Relaxed structures: TiIr3

In TiIr3, one Ir atom in 24 was replaced by Mo or Cd. All runs used one cell of 32 atoms, in which the atoms and the lattice relaxed.

TiIr3 (Pm-3m), relaxed in PBEsol+SOC (our DFT code):
{"group": "Pm-3m", "cell": {"a": 3.833}, "sites": [["Ir", "3c", 0, 0.5, 0.5], ["Ti", "1a", 0, 0, 0]]}

Mo substituting for Ir in TiIr3 (Pm-3m), 1 in 24, relaxed in r2SCAN (our DFT code):
{"group": "P4/mmm", "cell": {"a": 7.748, "c": 7.656}, "sites": [["Ir", "1b", 0, 0, 0.5], ["Ir", "1c", 0.5, 0.5, 0], ["Ir", "1d", 0.5, 0.5, 0.5], ["Ir", "2e", 0, 0.5, 0.5], ["Ir", "2f", 0, 0.5, 0], ["Ir", "8s", 0, 0.2501, 0.2458], ["Ir", "8t", 0.2496, 0.5, 0.2515], ["Mo", "1a", 0, 0, 0], ["Ti", "4j", 0.2588, 0.2588, 0], ["Ti", "4k", 0.2484, 0.2484, 0.5]]}

Mo substituting for Ir in TiIr3 (Pm-3m), 1 in 24, relaxed in PBEsol (VASP):
{"group": "P4/mmm", "cell": {"a": 7.706, "c": 7.636}, "sites": [["Ir", "1b", 0, 0, 0.5], ["Ir", "1c", 0.5, 0.5, 0], ["Ir", "1d", 0.5, 0.5, 0.5], ["Ir", "2e", 0, 0.5, 0.5], ["Ir", "2f", 0, 0.5, 0], ["Ir", "8s", 0, 0.2501, 0.2468], ["Ir", "8t", 0.2496, 0.5, 0.2512], ["Mo", "1a", 0, 0, 0], ["Ti", "4j", 0.2569, 0.2569, 0], ["Ti", "4k", 0.2489, 0.2489, 0.5]]}

Mo substituting for Ir in TiIr3 (Pm-3m), 1 in 24, relaxed in PBEsol+SOC (our DFT code):
{"group": "P4/mmm", "cell": {"a": 7.697, "c": 7.644}, "sites": [["Ir", "1b", 0, 0, 0.5], ["Ir", "1c", 0.5, 0.5, 0], ["Ir", "1d", 0.5, 0.5, 0.5], ["Ir", "2e", 0, 0.5, 0.5], ["Ir", "2f", 0, 0.5, 0], ["Ir", "8s", 0, 0.25, 0.2472], ["Ir", "8t", 0.2496, 0.5, 0.2513], ["Mo", "1a", 0, 0, 0], ["Ti", "4j", 0.2563, 0.2563, 0], ["Ti", "4k", 0.2491, 0.2491, 0.5]]}

Mo substituting for Ir in TiIr3 (Pm-3m), 1 in 24, relaxed in r2SCAN+SOC (our DFT code):
{"group": "P4/mmm", "cell": {"a": 7.743, "c": 7.662}, "sites": [["Ir", "1b", 0, 0, 0.5], ["Ir", "1c", 0.5, 0.5, 0], ["Ir", "1d", 0.5, 0.5, 0.5], ["Ir", "2e", 0, 0.5, 0.5], ["Ir", "2f", 0, 0.5, 0], ["Ir", "8s", 0, 0.25, 0.246], ["Ir", "8t", 0.2496, 0.5, 0.2516], ["Mo", "1a", 0, 0, 0], ["Ti", "4j", 0.2583, 0.2583, 0], ["Ti", "4k", 0.2485, 0.2485, 0.5]]}

Cd substituting for Ir in TiIr3 (Pm-3m), 1 in 24, relaxed in r2SCAN (our DFT code):
{"group": "P4/mmm", "cell": {"a": 7.748, "c": 7.684}, "sites": [["Cd", "1a", 0, 0, 0], ["Ir", "1b", 0, 0, 0.5], ["Ir", "1c", 0.5, 0.5, 0], ["Ir", "1d", 0.5, 0.5, 0.5], ["Ir", "2e", 0, 0.5, 0.5], ["Ir", "2f", 0, 0.5, 0], ["Ir", "8s", 0, 0.2526, 0.2538], ["Ir", "8t", 0.2507, 0.5, 0.25], ["Ti", "4j", 0.2583, 0.2583, 0], ["Ti", "4k", 0.2496, 0.2496, 0.5]]}

Cd substituting for Ir in TiIr3 (Pm-3m), 1 in 24, relaxed in PBEsol (VASP):
{"group": "P4/mmm", "cell": {"a": 7.71, "c": 7.66}, "sites": [["Cd", "1a", 0, 0, 0], ["Ir", "1b", 0, 0, 0.5], ["Ir", "1c", 0.5, 0.5, 0], ["Ir", "1d", 0.5, 0.5, 0.5], ["Ir", "2e", 0, 0.5, 0.5], ["Ir", "2f", 0, 0.5, 0], ["Ir", "8s", 0, 0.2526, 0.2541], ["Ir", "8t", 0.2506, 0.5, 0.25], ["Ti", "4j", 0.2579, 0.2579, 0], ["Ti", "4k", 0.2498, 0.2498, 0.5]]}

Cd substituting for Ir in TiIr3 (Pm-3m), 1 in 24, relaxed in PBEsol+SOC (our DFT code):
{"group": "P4/mmm", "cell": {"a": 7.704, "c": 7.662}, "sites": [["Cd", "1a", 0, 0, 0], ["Ir", "1b", 0, 0, 0.5], ["Ir", "1c", 0.5, 0.5, 0], ["Ir", "1d", 0.5, 0.5, 0.5], ["Ir", "2e", 0, 0.5, 0.5], ["Ir", "2f", 0, 0.5, 0], ["Ir", "8s", 0, 0.2524, 0.254], ["Ir", "8t", 0.2505, 0.5, 0.25], ["Ti", "4j", 0.2576, 0.2576, 0], ["Ti", "4k", 0.2498, 0.2498, 0.5]]}

Cd substituting for Ir in TiIr3 (Pm-3m), 1 in 24, relaxed in r2SCAN+SOC (our DFT code):
{"group": "P4/mmm", "cell": {"a": 7.744, "c": 7.69}, "sites": [["Cd", "1a", 0, 0, 0], ["Ir", "1b", 0, 0, 0.5], ["Ir", "1c", 0.5, 0.5, 0], ["Ir", "1d", 0.5, 0.5, 0.5], ["Ir", "2e", 0, 0.5, 0.5], ["Ir", "2f", 0, 0.5, 0], ["Ir", "8s", 0, 0.2525, 0.2538], ["Ir", "8t", 0.2505, 0.5, 0.2501], ["Ti", "4j", 0.2582, 0.2582, 0], ["Ti", "4k", 0.2497, 0.2497, 0.5]]}
